Relaxed structures: InFeO3

The amount of Cl in InFeO3 was varied, by putting it in place of one O atom (4-fold site) in cells of 30 and 10 atoms. In each cell the atoms and the lattice relaxed.

InFeO3 (P63/mmc), spin-polarized, relaxed in LDA (VASP):
{"group": "P6_3/mmc", "cell": {"a": 3.26, "c": 11.765}, "sites": [["Fe", "2d", "1/3", "2/3", 0.75], ["In", "2a", 0, 0, 0], ["O", "2b", 0, 0, 0.25], ["O", "4f", "1/3", "2/3", 0.5893]]}

InFeO3 (P63/mmc), spin-polarized, relaxed in RPBE (SIESTA) (doubtful):
{"group": "P6_3/mmc", "cell": {"a": 3.434, "c": 12.396}, "sites": [["Fe", "2d", "1/3", "2/3", 0.75], ["In", "2a", 0, 0, 0], ["O", "2b", 0, 0, 0.25], ["O", "4f", "1/3", "2/3", 0.5861]]}

Cl substituting for O (4-fold site) in InFeO3 (P63/mmc), 16.7% Cl, spin-polarized, relaxed in LDA (VASP):
10
Lattice="3.3256 0 0 -1.6628 2.88 0 0 0 13.1824" pbc="T T T"
O 1.663 0.96 0.814
Fe 1.663 0.96 2.776
O 0 0 2.943
Cl 1.663 0.96 5.511
In 0 0 7.352
O 0 1.92 8.141
O 0 0 9.968
Fe 0 1.92 10.082
O 0 1.92 11.939
In 0 0 12.978

Cl substituting for O (4-fold site) in InFeO3 (P63/mmc), 16.7% Cl, spin-polarized, relaxed in RPBE (SIESTA) (doubtful):
10
Lattice="3.4521 0 0 -1.726 2.9896 0 0 0 15.1273" pbc="T T T"
O 1.726 0.997 0.771
Fe 1.726 0.997 2.773
O 0 0 3.076
Cl 1.726 0.997 6.769
In 0 0 8.632
O 0 1.993 9.407
O 0 0 11.489
Fe 0 1.993 11.724
O 0 1.993 13.747
In 0 0 14.812
